Relaxed structures: Ge2TeS2

In Ge2TeS2, a fraction x of the Te atoms was replaced by Se. Every composition used one cell of 10 atoms with 2 of these sites, and the atoms and the lattice relaxed.

Ge2TeS2 (Cc), relaxed in N12 (VASP):
{"group": "Cc", "cell": {"a": 9.341, "b": 14.546, "c": 6.876, "beta": 130.42}, "sites": [["Ge", "4a", 0.2802, 0.2624, 0.3569], ["Ge", "4a", 0.4995, 0.4349, 0.499], ["S", "4a", 0.0706, 0.2038, 0.9267], ["S", "4a", 0.195, 0.4139, 0.231], ["Te", "4a", 0.1499, 0.0782, 0.4775]]}

Ge2TeS2 (Cc), relaxed in HSE06 (VASP):
{"group": "Cc", "cell": {"a": 9.376, "b": 14.82, "c": 6.846, "beta": 130.93}, "sites": [["Ge", "4a", 0.0003, 0.0658, 0.9974], ["Ge", "4a", 0.2791, 0.2633, 0.3604], ["S", "4a", 0.0708, 0.2032, 0.9271], ["S", "4a", 0.1936, 0.4131, 0.2248], ["Te", "4a", 0.1515, 0.0752, 0.4815]]}

Ge4TeSeS4 (P1), relaxed in N12 (VASP) (doubtful: it relaxed to a cell whose proportions differ from the given one's by over 8%):
10
Lattice="4.5739 -7.4046 -0.0235 4.4148 7.3032 0.1398 -4.1628 0.1058 5.2026" pbc="T T T"
Ge 4.518 -6.44 0.039
S 3.524 -4.428 0.353
Se 7.563 -1.032 0.395
Ge 5.946 -3.922 0.699
S 1.575 1.285 1.467
Ge 2.383 6.388 2.74
Te 5.457 1.063 2.878
S 1.403 4.358 2.995
Ge 3.774 3.817 3.431
S -0.365 -1.285 3.955

Ge4TeSeS4 (P1), relaxed in r2SCAN (our DFT code):
10
Lattice="4.5324 -7.5809 -0.0392 4.3292 7.4513 0.124 -4.1228 0.1201 5.122" pbc="T T T"
Ge 4.461 -6.597 0.022
S 3.46 -4.551 0.31
Se 7.47 -1.078 0.326
Ge 5.907 -4.041 0.669
S 1.547 1.325 1.501
Ge 2.303 6.517 2.689
Te 5.379 1.042 2.761
S 1.307 4.467 2.952
Ge 3.724 3.925 3.322
S -0.354 -1.312 3.94

Ge4TeSeS4 (P1), relaxed in HSE06 (VASP) (doubtful: it relaxed to a cell whose proportions differ from the given one's by over 8%):
10
Lattice="4.6205 -7.5216 -0.0413 4.4122 7.3923 0.1407 -4.1926 0.1262 5.1403" pbc="T T T"
Ge 4.551 -6.545 0.022
S 3.572 -4.509 0.324
Se 7.602 -1.055 0.361
Ge 6.025 -4.003 0.669
S 1.571 1.302 1.472
Ge 2.342 6.469 2.717
Te 5.464 1.022 2.798
S 1.386 4.416 2.973
Ge 3.808 3.9 3.358
S -0.4 -1.279 3.946
